Relaxed structures: AlBAsSb

Films of AlBAsSb with (11-20) faces were cut to different thicknesses. Each has the bulk's composition, and bare surfaces. Indices refer to the conventional cell of the ordered crystal (R3m). The in-plane lattice was held at the bulk's, and all atoms relaxed.

AlBAsSb (R3m), relaxed in PBE (VASP):
{"group": "R3m", "cell": {"a": 3.876, "c": 19.897}, "sites": [["Al", "3a", 0, 0, 0.1167], ["As", "3a", 0, 0, 0.9922], ["B", "3a", 0, 0, 0.6281], ["Sb", "3a", 0, 0, 0.513]]}

The (11-20) surface of AlBAsSb (R3m), 3.9 Å film, relaxed in PBE (VASP):
8
Lattice="7 -0.0005 0 -2.1456 6.3611 0 0 0 14.9377" pbc="T T F"
Sb 0.95 6.348 5.958
As -1.075 3.446 6.859
B -0.819 5.488 7.149
Al 3.793 2.21 7.3
Al 2.721 5.391 7.638
B 0.254 2.308 7.789
As -0.002 0.265 8.079
Sb 2.023 3.168 8.98

The (11-20) surface of AlBAsSb (R3m), 5.8 Å film, relaxed in PBE (VASP):
12
Lattice="7 -0.0005 0 -2.1456 6.3611 0 0 0 16.8754" pbc="T T F"
Sb 1.03 6.038 6.031
Al 3.727 2.104 6.79
As -1.128 3.427 7.153
B -0.618 5.496 7.562
As -0.013 0.278 8.438
B 0.141 2.359 8.438
Sb 2.146 3.334 8.438
Al 2.398 6.015 8.438
B -0.618 5.496 9.313
As -1.128 3.427 9.722
Al 3.727 2.104 10.086
Sb 1.03 6.038 10.844

The (11-20) surface of AlBAsSb (R3m), 7.8 Å film, relaxed in PBE (VASP):
16
Lattice="7 -0.0005 0 -2.1456 6.3611 0 0 0 18.813" pbc="T T F"
Sb 0.965 6.128 5.83
As -0.904 3.34 6.816
Al 3.857 2.128 6.895
B -0.822 5.448 7.139
Al 2.5 5.779 8.067
As 0.091 0.141 8.449
B -0.011 2.438 8.562
Sb 2.168 3.221 8.555
Sb 3.241 0.041 10.258
B -1.084 5.618 10.251
As -0.982 3.321 10.364
Al 3.573 2.599 10.746
B 0.251 2.268 11.674
Al 2.785 5.309 11.918
As 0.169 0.16 11.997
Sb 2.038 2.948 12.983
